Hexagonal Li6PBi from first principles

This crystal was derived from Na6AsBi (P-6m2; itself made from Na3Bi by substitution) by replacing As by P, then replacing Na by Li.

Structure relaxed by PBE in the program Quantum ESPRESSO. Also run on that structure: the hybrid r2SCAN0 (VASP) and LAK (VASP). Relaxed separately: the machine-learned potential PET-OMAD-S.

Computing times, on virtual CPUs of a shared server
Method | k-points | One run
PBE (Quantum ESPRESSO) | 6×6×3 | 78 s on 1 CPU
LAK (VASP) | 6×6×3 | not given
r2SCAN0 (VASP) | 4×4×2 | not given
PET-OMAD-S | n/a | under 1 s on 1 CPU
One run is the wall time to compute the 8-atom cell from scratch, at fixed geometry with those k-points, plus any analysis of its bands, orbitals and charges, which differs between methods.

The r2SCAN0 k-mesh misses a band edge, which was reached by a step of 0.52 eV along the PBE bands. Spin-orbit coupling is left out of the properties listed below, though the crystal holds Bi. The formation energy's elemental references include orthorhombic P.

data_Li6PBi
_symmetry_space_group_name_H-M 'P-6m2'
_symmetry_Int_Tables_number 187
_cell_length_a 4.533
_cell_length_b 4.533
_cell_length_c 8.049
_cell_angle_alpha 90
_cell_angle_beta 90
_cell_angle_gamma 120
loop_
_atom_site_label
_atom_site_fract_x
_atom_site_fract_y
_atom_site_fract_z
Li1 0.3333 0.6667 0.3185
Li2 0.6667 0.3333 0.1531
Li3 0 0 0
Li4 0 0 0.5
P1 0.3333 0.6667 0
Bi1 0.6667 0.3333 0.5

Property | Method and value
Band gap (eV) | PBE gives 0.19, r2SCAN0 gives 1.55, LAK gives 0.55
Formation energy (eV/atom) | PBE gives −0.583, PET-OMAD-S gives −0.589
Volume per atom (Å³) | PBE gives 17.90, PET-OMAD-S gives 17.41
Bulk modulus (GPa) | PET-OMAD-S gives 32

At 0 K, PET-OMAD-S finds it unstable, with imaginary vibration in a supercell of 32 atoms (down to 56i cm⁻¹).